Tetragonal YNi2Ga4 from first principles

YNi2Ga4 was derived from YNi2Zn4 (I4/mmm) by replacing Zn by Ga.

How was it computed?
r2SCAN: meta-GGA DFT, gave the structure
HSE06: hybrid DFT, relaxed for itself

Computing times, on virtual CPUs of a shared AMD EPYC server
Method | k-points | One run
r2SCAN | 9×9×9 | 55 s on 1 CPU
r2SCAN+rVV10 | 9×9×9 | 1.9 min on 2 CPUs
HISS | 7×7×7 | 35 s on 6 CPUs
HSE06 | 7×7×7 | 35 s on 6 CPUs
One run is the wall time to compute the 7-atom cell from scratch, at fixed geometry with those k-points, plus any analysis of its bands, orbitals and charges, which differs between methods.

The properties listed below are for a state with no moment on Ni. The resistivity is only the part that phonons cause in a perfect, ordered crystal, by the Boltzmann equation with harmonic phonons and no thermal expansion. In tests, half of 74 compounds measured 1.1 to 2 times r2SCAN's value, or 1.2 to 2.1 times PBEsol's, in part from their defects. A quarter measured more, carbides often several times as much, and a few about a third less than was computed. The mean over directions is the inverse of the mean conductivity, and is near a polycrystal's value. HSE06 tends to make a metal's bands too wide and its moments too large, so a GGA is often nearer to measurement.

What does the calculation predict?
Property | Method and value
Formation energy (eV/atom) | r2SCAN gives −0.345, HSE06 gives −0.377
Volume per atom (Å³) | r2SCAN gives 15.17, HSE06 gives 15.30
Resistivity from phonons at 300 K (mean over directions), in μΩ cm | r2SCAN gives 48.4

It has no band gap in r2SCAN, and the states at the Fermi level are mainly Ni d and Y d. It has none in HISS or HSE06 either.

What is known of its stability?
At 0 K, r2SCAN finds no imaginary vibration in a supercell of 56 atoms, though the machine-learned potential SevenNet-l3i5 finds it unstable, with imaginary vibration in a supercell of 56 atoms (down to 29i cm⁻¹).

Where are the atoms?
data_YNi2Ga4
_symmetry_space_group_name_H-M 'I4/mmm'
_symmetry_Int_Tables_number 139
_cell_length_a 6.487
_cell_length_b 6.487
_cell_length_c 5.046
_cell_angle_alpha 90
_cell_angle_beta 90
_cell_angle_gamma 90
loop_
_atom_site_label
_atom_site_fract_x
_atom_site_fract_y
_atom_site_fract_z
Ni1 0 0.5 0.25
Ga1 0.3011 0.3011 0
Y1 0 0 0